Relaxed structures: GeSSe

Sheets with different numbers of (100) layers were taken from layered GeSSe, stacked as in the bulk. Indices refer to the conventional cell of the ordered crystal (P21/m). On the hexagonal axes of the simpler crystal in which S and Se aren't told apart, (100) is of the type {0001}. Each sheet stands free in vacuum, and its atoms and in-plane lattice relaxed.

GeSSe (P21/m), relaxed in PBE+D3(BJ) (GPAW):
{"group": "P2_1/m", "cell": {"a": 5.837, "b": 3.505, "c": 6.068, "beta": 90.64}, "sites": [["Ge", "2e", 0.0054, 0.75, 0.744], ["S", "2e", 0.2381, 0.25, 0.5801], ["Se", "2e", 0.2603, 0.75, 0.0893]]}

A sheet of GeSSe (P21/m), 1 layer, relaxed in PBE+D3(BJ) (GPAW):
6
Lattice="3.4937 0 0 0 6.0601 0 0 0 16.0433" pbc="T T F"
Se 2.62 0.507 6.489
S 0.873 3.516 6.637
Ge 0.873 1.548 8.032
Ge 2.62 4.512 8.011
S 2.62 2.544 9.407
Se 0.873 5.553 9.554

A sheet of GeSSe (P21/m), 2 layers, relaxed in PBE+D3(BJ) (GPAW):
12
Lattice="3.4959 0 0 0 6.0647 0 0 0 21.9004" pbc="T T F"
Se 2.622 0.513 6.484
S 0.874 3.511 6.622
Ge 0.874 1.549 8.033
Ge 2.622 4.512 7.99
S 2.622 2.555 9.401
Se 0.874 5.546 9.54
Se 2.622 0.586 12.361
S 0.874 3.577 12.5
Ge 0.874 1.62 13.911
Ge 2.622 4.583 13.867
S 2.622 2.621 15.278
Se 0.874 5.619 15.416

A sheet of GeSSe (P21/m), 3 layers, relaxed in PBE+D3(BJ) (GPAW):
18
Lattice="3.4978 0 0 0 6.0638 0 0 0 27.7575" pbc="T T F"
Se 2.623 0.528 6.472
S 0.874 3.527 6.61
Ge 0.874 1.565 8.019
Ge 2.623 4.527 7.978
S 2.623 2.569 9.386
Se 0.874 5.56 9.526
Se 2.623 0.593 12.358
S 0.874 3.569 12.485
Ge 2.623 4.579 13.844
Ge 0.874 1.62 13.913
S 2.623 2.63 15.273
Se 0.874 5.606 15.4
Se 2.623 0.639 18.231
S 0.874 3.63 18.371
Ge 2.623 4.634 19.739
Ge 0.874 1.672 19.78
S 2.623 2.672 21.148
Se 0.874 5.671 21.285
